Relaxed structures: NbN

In NbN, every N atom was replaced by C, P or As. Each began in the structure of NbN, and the atoms and the lattice relaxed within its symmetry.

NbAs (P-6m2), relaxed in PBE (Quantum ESPRESSO):
{"group": "P-6m2", "cell": {"a": 3.428, "c": 3.49}, "sites": [["As", "1a", 0, 0, 0], ["Nb", "1d", "1/3", "2/3", 0.5]]}
